Relaxed structures: MnCr2GeS6

In MnCr2GeS6, one S atom in 18 (site 2 of 2) was replaced by P, Se or Sb. All runs used one cell of 30 atoms, in which the atoms and the lattice relaxed.

MnCr2GeS6 (R3), spin-polarized, relaxed in PBEsol:
{"group": "R3", "cell": {"a": 5.943, "c": 15.876}, "sites": [["Cr", "3a", 0, 0, 0.3084], ["Cr", "3a", 0, 0, 0.805], ["Ge", "3a", 0, 0, 0.5064], ["Mn", "3a", 0, 0, 0.9993], ["S", "9b", 0.0168, 0.6674, 0.0677], ["S", "9b", 0.0178, 0.3045, 0.905]]}

P substituting for S (site 2 of 2) in MnCr2GeS6 (R3), 1 in 18, spin-polarized, relaxed in PBEsol:
30
Lattice="-5.9545 -0.0054 0.0053 -2.9819 -5.1703 0.0075 -0.0143 -0.0152 15.8693" pbc="T T T"
S -2.035 -3.364 1.08
S -4.862 -1.723 1.081
S -2.027 -0.089 1.078
Cr -5.951 -3.449 2.205
Ge -2.971 -1.723 2.755
S -6.908 -4.932 3.791
S -4.187 -3.532 3.788
S -6.752 -1.873 3.789
Cr -8.927 -5.17 4.912
Mn -5.95 -3.441 5.286
S -4.85 -5.152 6.365
S -7.976 -3.564 6.377
S -5.038 -1.641 6.386
Cr -2.981 -1.744 7.454
Ge -3.017 -5.14 8.131
P -3.99 -3.19 9.036
S -1.228 -1.854 9.057
S -3.775 -0.179 9.057
Cr -5.968 -3.479 10.182
Mn -3.002 -1.765 10.569
S -5.042 -1.829 11.649
S -5.025 -5.082 11.675
S -7.885 -3.491 11.65
Cr -0.019 -0.014 12.787
Ge -5.971 -3.471 13.325
S -3.797 -3.611 14.378
S -0.973 -1.5 14.37
S -4.205 -0.112 14.371
Cr -2.989 -1.741 15.48
Mn -5.968 -0.022 15.867

P substituting for S (site 2 of 2) in MnCr2GeS6 (R3), 1 in 18, spin-polarized, relaxed in r2SCAN (doubtful):
30
Lattice="-6.1337 0.0032 0.018 -3.0641 -5.2962 0.023 -0.0478 -0.043 16.5" pbc="T T T"
Mn -0.018 -0.002 0.139
S -2.085 -3.308 1.173
S -4.917 -1.844 1.173
S -2.232 -0.124 1.165
Cr -6.142 -3.517 2.365
Ge -3.072 -1.753 2.788
S -7.098 -5.16 3.905
S -4.234 -3.515 3.902
S -7.087 -1.864 3.898
Cr -3.068 -5.273 5.111
Mn -6.137 -3.519 5.657
S -2.19 -3.67 6.696
S -5.156 -1.535 6.709
S -1.841 -0.052 6.682
Cr -3.06 -1.782 7.834
Ge -9.194 -5.302 8.388
P -4.072 -3.379 9.37
S -1.159 -1.849 9.383
S -3.969 -0.179 9.403
Cr -6.131 -3.577 10.585
Mn -3.104 -1.851 11.051
S -8.08 -3.674 12.12
S -5.208 -5.178 12.175
S -5.302 -1.956 12.19
Cr -0.068 -0.056 13.312
Ge -6.188 -3.576 13.798
S -4.071 -3.705 14.881
S -1.02 -1.688 14.863
S -4.302 -0.039 14.871
Cr -3.128 -1.804 16.054

Se substituting for S (site 2 of 2) in MnCr2GeS6 (R3), 1 in 18, spin-polarized, relaxed in PBEsol:
30
Lattice="-5.9681 -0.0058 0.0127 -2.9891 -5.1661 0.0049 -0.0341 0.0044 15.9342" pbc="T T T"
Mn -2.992 -5.158 0.005
S -2.044 -3.353 1.082
S -4.876 -1.715 1.09
S -2.037 -0.082 1.082
Cr -5.969 -3.439 2.207
Ge -2.981 -1.717 2.755
S -6.931 -4.918 3.791
S -4.203 -3.533 3.788
S -6.765 -1.871 3.797
Cr -8.947 -5.162 4.905
Mn -5.967 -3.448 5.283
S -4.999 -1.65 6.343
S -7.989 -3.544 6.392
S -1.877 -0.003 6.353
Cr -2.959 -1.711 7.469
Ge -5.934 -0.105 8.033
Se -4.001 -3.25 9.1
S -1.264 -1.82 9.127
S -3.792 -0.168 9.115
Cr -6.084 -3.461 10.291
Mn -3.011 -1.687 10.666
S -5.073 -1.798 11.719
S -5.079 -5.065 11.754
S -7.926 -3.428 11.765
Cr -3.034 -5.156 12.861
Ge -6.016 -3.429 13.42
S -3.831 -3.583 14.448
S -1.003 -1.466 14.445
S -4.248 -0.084 14.446
Cr -3.026 -1.712 15.551

Se substituting for S (site 2 of 2) in MnCr2GeS6 (R3), 1 in 18, spin-polarized, relaxed in r2SCAN (doubtful):
30
Lattice="-6.1502 -0.0022 0.0213 -3.077 -5.3228 0.0083 -0.0568 0.0074 16.6188" pbc="T T T"
Mn -3.086 -5.315 0.164
S -2.084 -3.319 1.174
S -4.923 -1.856 1.185
S -2.234 -0.13 1.176
Cr -6.152 -3.543 2.362
Ge -3.073 -1.771 2.782
S -7.108 -5.194 3.898
S -4.241 -3.543 3.897
S -7.098 -1.892 3.902
Cr -9.222 -5.316 5.089
Mn -6.16 -3.561 5.678
S -2.216 -3.694 6.702
S -5.135 -1.564 6.682
S -1.829 -0.094 6.674
Cr -3.053 -1.765 7.855
Ge -6.125 -0.087 8.303
S -1.196 -1.79 9.427
S -4.027 -0.14 9.438
Se -4.067 -3.442 9.465
Cr -6.262 -3.55 10.68
Mn -3.139 -1.731 11.284
S -5.228 -5.085 12.296
S -8.079 -3.62 12.305
S -5.385 -1.892 12.283
Cr -3.151 -5.309 13.463
Ge -6.23 -3.529 13.9
S -7.39 -5.311 15.014
S -4.102 -3.655 15.002
S -1.027 -1.633 14.994
Cr -3.145 -1.76 16.178

Sb substituting for S (site 2 of 2) in MnCr2GeS6 (R3), 1 in 18, spin-polarized, relaxed in PBEsol:
30
Lattice="-6.0347 -0.0011 0.0392 -3.0187 -5.2206 0.0492 -0.1051 -0.092 16.0523" pbc="T T T"
Mn -3.04 -5.194 0.078
S -2.074 -3.36 1.128
S -4.94 -1.708 1.137
S -2.074 -0.055 1.108
Cr -6.04 -3.441 2.261
Ge -3.01 -1.707 2.798
S -7.018 -4.933 3.834
S -4.244 -3.53 3.828
S -6.836 -1.837 3.835
Cr -3.001 -5.151 4.955
Mn -6.047 -3.44 5.3
S -4.91 -5.148 6.401
S -5.039 -1.635 6.353
S -8.027 -3.59 6.452
Cr -2.914 -1.739 7.423
Ge -5.94 -0.358 8.224
Sb -4.159 -3.413 9.011
S -1.276 -1.996 9.188
S -3.807 -0.307 9.176
Cr -6.242 -3.638 10.479
Mn -3.129 -1.808 10.876
S -8.13 -3.628 11.914
S -5.261 -1.944 11.902
S -5.214 -5.178 11.982
Cr -0.146 -0.102 13.007
Ge -6.179 -3.561 13.61
S -3.952 -3.706 14.632
S -1.115 -1.566 14.611
S -4.392 -0.185 14.614
Cr -3.145 -1.81 15.715

Sb substituting for S (site 2 of 2) in MnCr2GeS6 (R3), 1 in 18, spin-polarized, relaxed in r2SCAN (doubtful):
30
Lattice="-6.1901 -0.0187 0.0075 -3.1112 -5.3658 0.0667 -0.0202 -0.1944 16.6004" pbc="T T T"
Mn -3.141 -5.35 0.201
S -2.145 -3.347 1.224
S -5.006 -1.87 1.179
S -2.257 -0.106 1.185
Cr -6.243 -3.547 2.359
Ge -3.174 -1.723 2.783
S -7.294 -5.156 3.894
S -7.087 -1.824 3.924
S -4.366 -3.577 3.957
Cr -3.138 -5.23 5.189
Mn -6.25 -3.486 5.437
S -2.079 -3.564 6.536
S -5.06 -5.191 6.701
S -5.168 -1.476 6.701
Cr -2.93 -1.751 7.699
Ge -5.927 -0.574 8.681
Sb -4.14 -3.714 9.122
S -7.324 -2.169 9.446
S -3.845 -0.493 9.561
Cr -6.248 -3.871 10.795
Mn -3.139 -2.043 11.422
S -8.167 -3.945 12.268
S -5.383 -2.178 12.301
S -5.235 -5.406 12.363
Cr -6.24 -0.246 13.468
Ge -6.239 -3.803 14.01
S -4.067 -3.901 15.044
S -1.04 -1.833 15.021
S -4.338 -0.25 15.006
Cr -3.145 -1.984 16.194
